Monoclinic Sn3Si4C3 from first principles

The starting structure is that of Si (Fd-3m), with 3/10 of the Si replaced by C and 3/10 of the Si replaced by Sn in one ordered arrangement.

How was it computed?
Structure relaxed by r2SCAN in a DFT program. Relaxed separately: the hybrid HSE06 and the machine-learned potential MACE-MPA-0.

Computing times, on virtual CPUs of a shared AMD EPYC server
Method | k-points | One run
r2SCAN | 9×6×9 | 2.6 min on 1 CPU
r2SCAN+D3(BJ)-ATM | 9×6×9 | 1.8 min on 1 CPU
HSE06 | 9×6×9 | 1.8 min on 8 CPUs
MACE-MPA-0 | n/a | under 1 s on 1 CPU
One run is the wall time to compute the 10-atom cell from scratch, at fixed geometry with those k-points, plus any analysis of its bands, orbitals and charges, which differs between methods.

The formation energy's elemental references include diamond-cubic C. HSE06 tends to make a metal's bands too wide and its moments too large, so a GGA is often nearer to measurement. The density of states is a broadened average over interpolated bands, and can be 20% or more from the value at the Fermi level itself.

What does the calculation predict?
Formation energy (eV/atom): r2SCAN gives 0.366, HSE06 gives 0.410, MACE-MPA-0 gives 0.295
Volume per atom (Å³): r2SCAN gives 16.45, HSE06 gives 16.26, MACE-MPA-0 gives 16.80
Bulk modulus (GPa): MACE-MPA-0 gives 94
Density of states within 0.4 eV of E_F (states/eV per atom): r2SCAN gives 0.17, HSE06 gives 0.14

It has no band gap in r2SCAN, and the states at the Fermi level are mainly Si p and Sn p. It has none in HSE06 either.

What is known of its stability?
At 0 K, r2SCAN finds no imaginary vibration at the zone centre. In r2SCAN it is unstable against its elements.

Where are the atoms?
data_Sn3Si4C3
_symmetry_space_group_name_H-M 'Cm'
_symmetry_Int_Tables_number 8
_cell_length_a 20.27
_cell_length_b 3.291
_cell_length_c 5.077
_cell_angle_alpha 90
_cell_angle_beta 103.78
_cell_angle_gamma 90
loop_
_atom_site_label
_atom_site_fract_x
_atom_site_fract_y
_atom_site_fract_z
C1 0.4948 0 0.8064
C2 0.9108 0 0.1503
C3 0.0762 0 0.3063
Si1 0.4164 0 0.9498
Si2 0.3216 0 0.5822
Si3 0.8291 0 0.2696
Si4 0.5714 0 0.1021
Sn1 0.996 0 0.5304
Sn2 0.6959 0 0.0142
Sn3 0.1878 0 0.5387